Relaxed structures: Ca2Cu2AsSb

One point defect at a time was put into Ca2Cu2AsSb: Cu vacancy (next to 3 As); As vacancy; As interstitial. The perfect cell has 24 atoms. Its lattice was held, and the atoms relaxed.

Ca2Cu2AsSb (P-6m2), relaxed in r2SCAN+SOC:
{"group": "P-6m2", "cell": {"a": 4.304, "c": 8.094}, "sites": [["As", "1e", "2/3", "1/3", 0], ["Ca", "2h", "1/3", "2/3", 0.2399], ["Cu", "1a", 0, 0, 0], ["Cu", "1f", "2/3", "1/3", 0.5], ["Sb", "1b", 0, 0, 0.5]]}

A neutral Cu vacancy (next to 3 As) in Ca2Cu2AsSb (P-6m2), 24-atom cell, relaxed in r2SCAN:
{"group": "P-6m2", "cell": {"a": 8.61, "c": 8.093}, "sites": [["As", "1e", "2/3", "1/3", 0], ["As", "3j", 0.1686, 0.3372, 0], ["Ca", "2h", "1/3", "2/3", 0.231], ["Ca", "6n", 0.3246, 0.1623, 0.2281], ["Cu", "1f", "2/3", "1/3", 0.5], ["Cu", "3j", 0.0025, 0.5012, 0], ["Cu", "3k", 0.167, 0.3339, 0.5], ["Sb", "1b", 0, 0, 0.5], ["Sb", "3k", 0.5006, 0.0013, 0.5]]}

A neutral Cu vacancy (next to 3 As) in Ca2Cu2AsSb (P-6m2), 24-atom cell, relaxed in PBEsol:
{"group": "P-6m2", "cell": {"a": 8.552, "c": 7.948}, "sites": [["As", "1e", "2/3", "1/3", 0], ["As", "3j", 0.1652, 0.3303, 0], ["Ca", "2g", 0, 0, 0.2318], ["Ca", "6n", 0.0083, 0.5042, 0.2291], ["Cu", "1f", "2/3", "1/3", 0.5], ["Cu", "3j", 0.3309, 0.1655, 0], ["Cu", "3k", 0.1664, 0.3329, 0.5], ["Sb", "1d", "1/3", "2/3", 0.5], ["Sb", "3k", 0.3346, 0.1673, 0.5]]}

A neutral Cu vacancy (next to 3 As) in Ca2Cu2AsSb (P-6m2), 24-atom cell, relaxed in r2SCAN+SOC:
{"group": "P-6m2", "cell": {"a": 8.608, "c": 8.094}, "sites": [["As", "1a", 0, 0, 0], ["As", "3j", 0.0039, 0.502, 0], ["Ca", "2h", "1/3", "2/3", 0.231], ["Ca", "6n", 0.3421, 0.1711, 0.2281], ["Cu", "1b", 0, 0, 0.5], ["Cu", "3j", 0.1679, 0.3358, 0], ["Cu", "3k", 0.0006, 0.5003, 0.5], ["Sb", "1f", "2/3", "1/3", 0.5], ["Sb", "3k", 0.166, 0.3321, 0.5]]}

A neutral As vacancy in Ca2Cu2AsSb (P-6m2), 24-atom cell, relaxed in r2SCAN:
{"group": "P-6m2", "cell": {"a": 8.61, "c": 8.093}, "sites": [["As", "3j", 0.0013, 0.5007, 0], ["Ca", "2i", "2/3", "1/3", 0.2432], ["Ca", "6n", 0.1659, 0.3318, 0.2354], ["Cu", "1b", 0, 0, 0.5], ["Cu", "1c", "1/3", "2/3", 0], ["Cu", "3j", 0.3472, 0.1736, 0], ["Cu", "3k", 0.0001, 0.5001, 0.5], ["Sb", "1d", "1/3", "2/3", 0.5], ["Sb", "3k", 0.332, 0.166, 0.5]]}

A neutral As vacancy in Ca2Cu2AsSb (P-6m2), 24-atom cell, relaxed in PBEsol:
{"group": "P-6m2", "cell": {"a": 8.552, "c": 7.948}, "sites": [["As", "3j", 0.5008, 0.0015, 0], ["Ca", "2h", "1/3", "2/3", 0.2425], ["Ca", "6n", 0.3316, 0.1658, 0.2355], ["Cu", "1b", 0, 0, 0.5], ["Cu", "1e", "2/3", "1/3", 0], ["Cu", "3j", 0.173, 0.3459, 0], ["Cu", "3k", 0.5001, 0.0001, 0.5], ["Sb", "1f", "2/3", "1/3", 0.5], ["Sb", "3k", 0.166, 0.332, 0.5]]}

A neutral As vacancy in Ca2Cu2AsSb (P-6m2), 24-atom cell, relaxed in r2SCAN+SOC:
{"group": "P-6m2", "cell": {"a": 8.608, "c": 8.094}, "sites": [["As", "3j", 0.5006, 0.0012, 0], ["Ca", "2h", "1/3", "2/3", 0.2429], ["Ca", "6n", 0.3317, 0.1658, 0.2351], ["Cu", "1b", 0, 0, 0.5], ["Cu", "1e", "2/3", "1/3", 0], ["Cu", "3j", 0.1734, 0.3467, 0], ["Cu", "3k", 0.5001, 0.0002, 0.5], ["Sb", "1f", "2/3", "1/3", 0.5], ["Sb", "3k", 0.166, 0.332, 0.5]]}

A neutral As interstitial in Ca2Cu2AsSb (P-6m2), 24-atom cell, relaxed in r2SCAN:
{"group": "P3m1", "cell": {"a": 8.61, "c": 8.093}, "sites": [["As", "1a", 0, 0, 0.0072], ["As", "1b", "1/3", "2/3", 0.3333], ["As", "3d", 0.5041, 0.0081, 0.0002], ["Ca", "1c", "2/3", "1/3", 0.2462], ["Ca", "1c", "2/3", "1/3", 0.755], ["Ca", "3d", 0.1497, 0.2995, 0.7727], ["Ca", "3d", 0.1571, 0.3142, 0.2324], ["Cu", "1a", 0, 0, 0.4955], ["Cu", "1b", "1/3", "2/3", 0.0054], ["Cu", "3d", 0.0329, 0.5165, 0.4911], ["Cu", "3d", 0.3438, 0.1719, 0.0029], ["Sb", "1b", "1/3", "2/3", 0.6589], ["Sb", "3d", 0.3367, 0.1683, 0.5002]]}

A neutral As interstitial in Ca2Cu2AsSb (P-6m2), 24-atom cell, relaxed in PBEsol:
{"group": "P3m1", "cell": {"a": 8.552, "c": 7.948}, "sites": [["As", "1a", 0, 0, 0.0083], ["As", "1c", "2/3", "1/3", 0.3313], ["As", "3d", 0.0069, 0.5035, 0.0002], ["Ca", "1b", "1/3", "2/3", 0.2465], ["Ca", "1b", "1/3", "2/3", 0.7548], ["Ca", "3d", 0.2974, 0.1487, 0.7708], ["Ca", "3d", 0.3132, 0.1566, 0.2337], ["Cu", "1a", 0, 0, 0.494], ["Cu", "1c", "2/3", "1/3", 0.0077], ["Cu", "3d", 0.1715, 0.3429, 0.0029], ["Cu", "3d", 0.5174, 0.0347, 0.4901], ["Sb", "1c", "2/3", "1/3", 0.6646], ["Sb", "3d", 0.169, 0.338, 0.5]]}

A neutral As interstitial in Ca2Cu2AsSb (P-6m2), 24-atom cell, relaxed in r2SCAN+SOC:
{"group": "P3m1", "cell": {"a": 8.608, "c": 8.094}, "sites": [["As", "1a", 0, 0, 0.0072], ["As", "1c", "2/3", "1/3", 0.333], ["As", "3d", 0.0081, 0.504, 0], ["Ca", "1b", "1/3", "2/3", 0.246], ["Ca", "1b", "1/3", "2/3", 0.7551], ["Ca", "3d", 0.2996, 0.1498, 0.7729], ["Ca", "3d", 0.3142, 0.1571, 0.2325], ["Cu", "1a", 0, 0, 0.4955], ["Cu", "1c", "2/3", "1/3", 0.0054], ["Cu", "3d", 0.1719, 0.3438, 0.0029], ["Cu", "3d", 0.5165, 0.033, 0.4909], ["Sb", "1c", "2/3", "1/3", 0.6589], ["Sb", "3d", 0.1684, 0.3367, 0.5004]]}
